Relaxed structures: SbFeO3

A uniaxial stress strained SbFeO3 along [0001]. Positive strain is tensile. Indices refer to the conventional cell of the ordered crystal (R3m). The atoms and the rest of the lattice relaxed, so that the only stress is the imposed one.

SbFeO3 (R3m), -1.5% uniaxial strain along [0001], spin-polarized, relaxed in r2SCAN (VASP):
{"group": "R3m", "cell": {"a": 5.643, "c": 7.014}, "sites": [["Fe", "3a", 0, 0, 0.9601], ["O", "9b", 0.0239, 0.512, 0.4065], ["Sb", "3a", 0, 0, 0.5475]]}

SbFeO3 (R3m), -1.5% uniaxial strain along [0001], spin-polarized, relaxed in PBE (VASP):
{"group": "R3m", "cell": {"a": 5.689, "c": 7.126}, "sites": [["Fe", "3a", 0, 0, 0.9602], ["O", "9b", 0.0219, 0.5109, 0.4061], ["Sb", "3a", 0, 0, 0.5488]]}

SbFeO3 (R3m), -0.75% uniaxial strain along [0001], spin-polarized, relaxed in r2SCAN (VASP):
{"group": "R3m", "cell": {"a": 5.638, "c": 7.067}, "sites": [["Fe", "3a", 0, 0, 0.9594], ["O", "9b", 0.0234, 0.5117, 0.4063], ["Sb", "3a", 0, 0, 0.5489]]}

SbFeO3 (R3m), -0.75% uniaxial strain along [0001], spin-polarized, relaxed in PBE (VASP):
{"group": "R3m", "cell": {"a": 5.684, "c": 7.18}, "sites": [["Fe", "3a", 0, 0, 0.9596], ["O", "9b", 0.0214, 0.5107, 0.4058], ["Sb", "3a", 0, 0, 0.5502]]}

SbFeO3 (R3m), +0.75% uniaxial strain along [0001], spin-polarized, relaxed in r2SCAN (VASP):
{"group": "R3m", "cell": {"a": 5.627, "c": 7.174}, "sites": [["Fe", "3a", 0, 0, 0.9581], ["O", "9b", 0.0225, 0.5112, 0.4058], ["Sb", "3a", 0, 0, 0.5517]]}

SbFeO3 (R3m), +0.75% uniaxial strain along [0001], spin-polarized, relaxed in PBE (VASP):
{"group": "R3m", "cell": {"a": 5.676, "c": 7.289}, "sites": [["Fe", "3a", 0, 0, 0.9585], ["O", "9b", 0.0205, 0.5102, 0.4052], ["Sb", "3a", 0, 0, 0.5531]]}

SbFeO3 (R3m), +1.5% uniaxial strain along [0001], spin-polarized, relaxed in r2SCAN (VASP):
{"group": "R3m", "cell": {"a": 5.623, "c": 7.227}, "sites": [["Fe", "3a", 0, 0, 0.9575], ["O", "9b", 0.022, 0.511, 0.4055], ["Sb", "3a", 0, 0, 0.5532]]}

SbFeO3 (R3m), +1.5% uniaxial strain along [0001], spin-polarized, relaxed in PBE (VASP):
{"group": "R3m", "cell": {"a": 5.672, "c": 7.343}, "sites": [["Fe", "3a", 0, 0, 0.958], ["O", "9b", 0.02, 0.51, 0.4049], ["Sb", "3a", 0, 0, 0.5546]]}

SbFeO3 (R3m), +1.5% uniaxial strain along [0001], other dimensions held, spin-polarized, relaxed in r2SCAN (VASP):
{"group": "R3m", "cell": {"a": 5.633, "c": 7.227}, "sites": [["Fe", "3a", 0, 0, 0.9578], ["O", "9b", 0.022, 0.511, 0.4053], ["Sb", "3a", 0, 0, 0.5534]]}

SbFeO3 (R3m), +1.5% uniaxial strain along [0001], other dimensions held, spin-polarized, relaxed in PBE (VASP):
{"group": "R3m", "cell": {"a": 5.68, "c": 7.343}, "sites": [["Fe", "3a", 0, 0, 0.9583], ["O", "9b", 0.02, 0.51, 0.4047], ["Sb", "3a", 0, 0, 0.5548]]}
